Relaxed structures: CdZn2Te3

Shear strain was applied to CdZn2Te3 between [001] and [110]. The strain is the decrease of the right angle between them, in hundredths of a radian. Indices refer to the conventional cell of the ordered crystal (I-4m2). On the cubic axes of the simpler crystal in which Zn and Cd aren't told apart, [001] is of the type <100> and [110] is of the type <100>. Only the atoms relaxed in the strained cells.

CdZn2Te3 (I-4m2), +1.5% shear strain between [001] and [110], relaxed in PBEsol (VASP):
{"group": "C2", "cell": {"a": 6.203, "b": 6.203, "c": 9.798, "beta": 107.59}, "sites": [["Cd", "2a", 0, 0.9974, 0], ["Te", "2b", 0, 0.7512, 0.5], ["Te", "4c", 0.1569, 0.2515, 0.8154], ["Zn", "4c", 0.1713, 0.4992, 0.3418]]}

CdZn2Te3 (I-4m2), +3% shear strain between [001] and [110], relaxed in PBEsol (VASP):
{"group": "C2", "cell": {"a": 6.204, "b": 6.203, "c": 9.754, "beta": 106.82}, "sites": [["Cd", "2a", 0, 0.9946, 0], ["Te", "2b", 0, 0.7521, 0.5], ["Te", "4c", 0.1558, 0.2531, 0.8154], ["Zn", "4c", 0.1725, 0.4985, 0.3417]]}

CdZn2Te3 (I-4m2), +4.5% shear strain between [001] and [110], relaxed in PBEsol (VASP):
{"group": "C2", "cell": {"a": 6.205, "b": 6.203, "c": 9.711, "beta": 106.03}, "sites": [["Cd", "2a", 0, 0.9914, 0], ["Te", "2b", 0, 0.7528, 0.5], ["Te", "4c", 0.1543, 0.2548, 0.8155], ["Zn", "4c", 0.174, 0.4981, 0.3417]]}
